Relaxed structures: SiSn

Biaxial strain was applied to SiSn in the (111) plane. Positive strain is tensile. The atoms and the rest of the lattice relaxed, so that the only stress is the imposed one.

SiSn (F-43m), relaxed in rMS-RPBEl (VASP):
{"group": "F-43m", "cell": {"a": 6.049}, "sites": [["Si", "4b", 0, 0, 0.5], ["Sn", "4c", 0.25, 0.25, 0.25]]}

SiSn (F-43m), relaxed in SCAN0 (VASP):
{"group": "F-43m", "cell": {"a": 5.969}, "sites": [["Si", "4b", 0, 0, 0.5], ["Sn", "4c", 0.25, 0.25, 0.25]]}

SiSn (F-43m), relaxed in HSE06 (VASP):
{"group": "F-43m", "cell": {"a": 6.004}, "sites": [["Si", "4b", 0, 0, 0.5], ["Sn", "4c", 0.25, 0.25, 0.25]]}

SiSn (F-43m), -0.75% biaxial strain in the (111) plane, relaxed in r2SCAN (VASP):
{"group": "R3m", "cell": {"a": 4.221, "c": 10.452}, "sites": [["Si", "3a", 0, 0, 0.5005], ["Sn", "3a", 0, 0, 0.7495]]}

SiSn (F-43m), -0.75% biaxial strain in the (111) plane, relaxed in PBEsol (Quantum ESPRESSO):
{"group": "R3m", "cell": {"a": 4.209, "c": 10.426}, "sites": [["Si", "3a", 0, 0, 0.4994], ["Sn", "3a", 0, 0, 0.2506]]}

SiSn (F-43m), -0.75% biaxial strain in the (111) plane, relaxed in rMS-RPBEl (VASP):
{"group": "R3m", "cell": {"a": 4.245, "c": 10.508}, "sites": [["Si", "3a", 0, 0, 0.4996], ["Sn", "3a", 0, 0, 0.2504]]}

SiSn (F-43m), -0.75% biaxial strain in the (111) plane, relaxed in SCAN0 (VASP):
{"group": "R3m", "cell": {"a": 4.189, "c": 10.372}, "sites": [["Si", "3a", 0, 0, 0.4995], ["Sn", "3a", 0, 0, 0.2505]]}

SiSn (F-43m), -0.75% biaxial strain in the (111) plane, relaxed in HSE06 (VASP):
{"group": "R3m", "cell": {"a": 4.214, "c": 10.433}, "sites": [["Si", "3a", 0, 0, 0.5005], ["Sn", "3a", 0, 0, 0.7495]]}

SiSn (F-43m), +0.75% biaxial strain in the (111) plane, relaxed in r2SCAN (VASP):
{"group": "R3m", "cell": {"a": 4.285, "c": 10.385}, "sites": [["Si", "3a", 0, 0, 0.5005], ["Sn", "3a", 0, 0, 0.2495]]}

SiSn (F-43m), +0.75% biaxial strain in the (111) plane, relaxed in PBEsol (Quantum ESPRESSO):
{"group": "R3m", "cell": {"a": 4.273, "c": 10.351}, "sites": [["Si", "3a", 0, 0, 0.5005], ["Sn", "3a", 0, 0, 0.2495]]}

SiSn (F-43m), +0.75% biaxial strain in the (111) plane, relaxed in rMS-RPBEl (VASP):
{"group": "R3m", "cell": {"a": 4.309, "c": 10.448}, "sites": [["Si", "3a", 0, 0, 0.5004], ["Sn", "3a", 0, 0, 0.2496]]}

SiSn (F-43m), +0.75% biaxial strain in the (111) plane, relaxed in SCAN0 (VASP):
{"group": "R3m", "cell": {"a": 4.252, "c": 10.307}, "sites": [["Si", "3a", 0, 0, 0.5005], ["Sn", "3a", 0, 0, 0.2495]]}

SiSn (F-43m), +0.75% biaxial strain in the (111) plane, relaxed in HSE06 (VASP):
{"group": "R3m", "cell": {"a": 4.278, "c": 10.367}, "sites": [["Si", "3a", 0, 0, 0.5005], ["Sn", "3a", 0, 0, 0.2495]]}

SiSn (F-43m), +1.5% biaxial strain in the (111) plane, relaxed in r2SCAN (VASP):
{"group": "R3m", "cell": {"a": 4.317, "c": 10.353}, "sites": [["Si", "3a", 0, 0, 0.501], ["Sn", "3a", 0, 0, 0.249]]}

SiSn (F-43m), +1.5% biaxial strain in the (111) plane, relaxed in PBEsol (Quantum ESPRESSO):
{"group": "R3m", "cell": {"a": 4.304, "c": 10.316}, "sites": [["Si", "3a", 0, 0, 0.501], ["Sn", "3a", 0, 0, 0.249]]}

SiSn (F-43m), +1.5% biaxial strain in the (111) plane, relaxed in rMS-RPBEl (VASP):
{"group": "R3m", "cell": {"a": 4.341, "c": 10.42}, "sites": [["Si", "3a", 0, 0, 0.4991], ["Sn", "3a", 0, 0, 0.7509]]}

SiSn (F-43m), +1.5% biaxial strain in the (111) plane, relaxed in SCAN0 (VASP):
{"group": "R3m", "cell": {"a": 4.284, "c": 10.274}, "sites": [["Si", "3a", 0, 0, 0.4991], ["Sn", "3a", 0, 0, 0.7509]]}

SiSn (F-43m), +1.5% biaxial strain in the (111) plane, relaxed in HSE06 (VASP):
{"group": "R3m", "cell": {"a": 4.309, "c": 10.336}, "sites": [["Si", "3a", 0, 0, 0.5009], ["Sn", "3a", 0, 0, 0.249]]}

SiSn (F-43m), +1.5% biaxial strain in the (111) plane, other dimensions held, relaxed in r2SCAN (VASP):
{"group": "R3m", "cell": {"a": 4.317, "c": 10.418}, "sites": [["Si", "3a", 0, 0, 0.5007], ["Sn", "3a", 0, 0, 0.2493]]}

SiSn (F-43m), +1.5% biaxial strain in the (111) plane, other dimensions held, relaxed in PBEsol (Quantum ESPRESSO):
{"group": "R3m", "cell": {"a": 4.304, "c": 10.388}, "sites": [["Si", "3a", 0, 0, 0.5007], ["Sn", "3a", 0, 0, 0.2493]]}

SiSn (F-43m), +1.5% biaxial strain in the (111) plane, other dimensions held, relaxed in rMS-RPBEl (VASP):
{"group": "R3m", "cell": {"a": 4.341, "c": 10.477}, "sites": [["Si", "3a", 0, 0, 0.4994], ["Sn", "3a", 0, 0, 0.7506]]}

SiSn (F-43m), +1.5% biaxial strain in the (111) plane, other dimensions held, relaxed in SCAN0 (VASP):
{"group": "R3m", "cell": {"a": 4.284, "c": 10.338}, "sites": [["Si", "3a", 0, 0, 0.4994], ["Sn", "3a", 0, 0, 0.7506]]}

SiSn (F-43m), +1.5% biaxial strain in the (111) plane, other dimensions held, relaxed in HSE06 (VASP):
{"group": "R3m", "cell": {"a": 4.309, "c": 10.4}, "sites": [["Si", "3a", 0, 0, 0.5007], ["Sn", "3a", 0, 0, 0.2493]]}
